Relaxed structures: Cd2HfZrO6

One point defect at a time was put into Cd2HfZrO6: O vacancy (4-fold site); Cd vacancy (site 1 of 2); Zr-on-Cd antisite (site 2 of 2). The perfect cell has 30 atoms. Its lattice was held, and the atoms relaxed.

Cd2HfZrO6 (R3), relaxed in PBE (VASP):
{"group": "R3", "cell": {"a": 5.64, "c": 14.842}, "sites": [["Cd", "3a", 0, 0, 0.386], ["Cd", "3a", 0, 0, 0.6133], ["Hf", "3a", 0, 0, 0.1035], ["O", "9b", 0.0113, 0.3367, 0.8335], ["O", "9b", 0.0651, 0.6678, 0.6675], ["Zr", "3a", 0, 0, 0.8942]]}

A neutral O vacancy (4-fold site) in Cd2HfZrO6 (R3), 30-atom cell, relaxed in PBE (VASP):
29
Lattice="-5.6405 0 0 2.8202 4.8848 0 0 0 -14.842" pbc="T T T"
Cd 0.021 3.24 -13.959
Zr -2.808 4.838 -13.346
O -1.028 1.555 -12.474
O -3.849 0.137 -12.361
O -3.693 3.229 -12.384
Hf -2.743 1.623 -11.536
Cd 0.224 3.001 -10.082
O -2.318 0.328 -9.913
O -2.318 2.926 -9.899
Cd -5.417 0.252 -9.688
Zr -2.746 1.635 -8.226
O 1.767 3.137 -7.437
O -0.87 4.878 -7.408
O -1.001 1.718 -7.315
Hf 0.012 3.301 -6.412
Cd -5.619 0.017 -5.827
O 0.75 1.948 -4.925
O -1.523 3.296 -4.917
O 0.79 4.587 -4.939
Cd -2.817 1.643 -4.157
Zr 0.004 3.254 -3.346
O -0.895 1.612 -2.475
O 1.882 3.297 -2.476
O -0.969 4.86 -2.475
Hf -5.637 0.003 -1.568
Cd -2.819 1.615 -0.788
O 1.295 4.84 -0.052
O 0.741 1.317 -0.045
O -2.026 3.563 -0.03

A neutral Cd vacancy (site 1 of 2) in Cd2HfZrO6 (R3), 30-atom cell, spin-polarized, relaxed in PBE (VASP):
29
Lattice="-5.6405 0 0 2.8202 4.8848 0 0 0 -14.842" pbc="T T T"
Cd 0 3.257 -14.078
Zr 0 0 -13.271
O -3.769 0.03 -12.393
O -0.962 1.606 -12.393
O -3.73 3.249 -12.393
Hf -2.82 1.628 -11.498
Cd 0 3.257 -10.684
O -2.244 0.313 -9.941
O -4.247 1.787 -9.941
O -1.969 2.785 -9.941
Zr -2.82 1.628 -8.289
O -3.616 0.019 -7.311
O -1.029 1.743 -7.311
O -3.816 3.122 -7.311
Hf 0 3.257 -6.454
Cd 0 0 -6.029
O 0.712 1.905 -4.897
O -1.527 3.316 -4.897
O 0.815 4.549 -4.897
Cd -2.82 1.628 -4.26
Zr 0 3.257 -3.347
O -0.9 1.619 -2.438
O 1.868 3.296 -2.438
O -0.968 4.855 -2.438
Hf 0 0 -1.546
Cd -2.82 1.628 -0.844
O -1.516 0.006 -0.009
O -4.878 1.31 -0.009
O -2.067 3.569 -0.009

A neutral Zr-on-Cd antisite (site 2 of 2) in Cd2HfZrO6 (R3), 30-atom cell, relaxed in PBE (VASP):
30
Lattice="-5.6405 0 0 2.8202 4.8848 0 0 0 -14.842" pbc="T T T"
O -1.535 0.121 -14.716
O -4.768 1.269 -14.716
O -2.158 3.495 -14.716
Cd 0 3.257 -14.577
Zr 0 0 -13.193
O -3.831 0.068 -12.196
O -0.963 1.533 -12.196
O -3.666 3.284 -12.196
Hf -2.82 1.628 -11.402
Cd 0 3.257 -10.857
O -2.136 0.281 -9.812
O -4.329 1.71 -9.812
O -1.995 2.894 -9.812
Cd 0 0 -9.495
Zr -2.82 1.628 -8.328
O -0.887 1.571 -7.414
O 1.903 3.332 -7.414
O -1.017 4.867 -7.414
Hf 0 3.257 -6.53
Zr 0 0 -6.01
O 0.211 1.756 -5.064
O -1.405 3.824 -5.064
O 1.194 4.19 -5.064
Cd -2.82 1.628 -4.284
Zr 0 3.257 -3.372
O -0.642 1.701 -2.262
O 1.668 3.478 -2.262
O -1.026 4.59 -2.262
Hf 0 0 -1.4
Cd -2.82 1.628 -1.051
